Trigonal Zn4S2SeTe from first principles

The starting structure is that of ZnS (F-43m), with 1/4 of the S replaced by Se and 1/4 of the S replaced by Te in one ordered arrangement.

VASP relaxed the cell in PBE, with PBE PAW potentials (S, Zn, Se, Te), a 500 eV cutoff, Gaussian smearing of 0.1 eV. That geometry also served for mBJ (VASP). A copy was also relaxed with the machine-learned potential PET-OMAD-S.

Computing times, on virtual CPUs of a shared server
Method | k-points | One run
PBE (VASP) | 10×10×10 | 4.3 min on 6 CPUs
mBJ (VASP) | 10×10×10 | 2.9 min on 16 CPUs
PET-OMAD-S | n/a | under 1 s on 1 CPU
One run is the wall time to compute the 8-atom cell from scratch, at fixed geometry with those k-points, plus any analysis of its bands, orbitals and charges, which differs between methods.

Spin-orbit coupling is left out of the properties listed below, though the crystal holds Te. The formation energy's elemental references include the S8 molecule.

The crystal is trigonal (R3m). Its primitive cell in extended XYZ format, in Å:
8
Lattice="-4.0366 0 0 2.0183 3.4958 0 0 2.3306 -13.1964" pbc="T T T"
S 0 4.661 -9.251
S -2.018 3.496 -12.315
Zn 0 2.331 -13.01
Zn 0 2.331 -3.146
Zn 0 4.661 -6.909
Zn -2.018 3.496 -9.95
Se -2.018 3.496 -2.3
Te 0 2.331 -5.802

At 0 K, PET-OMAD-S finds no imaginary vibration in a supercell of 32 atoms.

Method | Band gap (eV) | Formation energy (eV/atom) | Volume per atom (Å³) | Bulk modulus (GPa)
PBE | 0.24 | −0.645 | 23.28 | n/a
mBJ | 1.58 | n/a | n/a | n/a
PET-OMAD-S | n/a | −0.637 | 22.06 | 63

The PBE gap is so narrow that the bands may be crossed or inverted. The force field Stillinger-Weber disagrees on the bulk modulus, giving 98 GPa.